Crystal record: Sc2Ga2Al3N7 (Cm)

Sc2Ga2Al3N7 was built from Sc2In2Al3N7 (Cm; itself made from ScN by substitution) by replacing In by Ga.

We optimised the atoms and lattice with plane-wave PBEsol in VASP, keeping the symmetry. For comparison we relaxed it with the machine-learned potential PET-OMAD-S.

Computing times, on virtual CPUs of a shared server
Method | k-points | One run
PBEsol (VASP) | 6×6×4 | 5.2 min on 2 CPUs
PET-OMAD-S | n/a | under 1 s on 1 CPU
One run is the wall time to compute the 14-atom cell from scratch, at fixed geometry with those k-points, plus any analysis of its bands, orbitals and charges, which differs between methods.

The crystal is monoclinic (Cm). Its primitive cell in extended XYZ format, in Å:
14
Lattice="-3.3691 -3.9095 -0.0252 -5.1609 0.0012 -0.0252 0.933 0.4275 -6.6157" pbc="T T T"
N -5.865 -2.687 -5.7
N 0.134 0.062 -4.647
N -2.569 -1.177 -3.834
N -5.167 -2.368 -2.937
N -7.563 -3.465 -1.926
N -1.613 -0.739 -0.991
N -3.449 -1.58 -6.603
Al -4.203 -1.926 -4.755
Al -6.784 -3.108 -3.82
Al -5.962 -2.732 -0.981
Sc -1.611 -0.738 -5.669
Sc -3.433 -1.573 -1.927
Ga -7.579 -3.472 -6.663
Ga -0.846 -0.388 -2.851

Sc has 6 N at 2.12 to 2.23 Å; Al has 6 N at 1.98 to 2.15 Å; Ga has 6 N at 2.04 to 2.22 Å.

Property | Method and value
Band gap (eV) | PBEsol gives 2.00
Formation energy (eV/atom) | PBEsol gives −1.167, PET-OMAD-S gives −1.166
Volume per atom (Å³) | PBEsol gives 9.54, PET-OMAD-S gives 9.52
Bulk modulus (GPa) | PET-OMAD-S gives 216
Harmonic-mean hole mass (m_e) | PBEsol gives 0.52

In PBEsol the gap is indirect; the valence edge is mainly N p; the conduction edge is mainly Sc d.

At 0 K, PET-OMAD-S finds no imaginary vibration in a supercell of 56 atoms.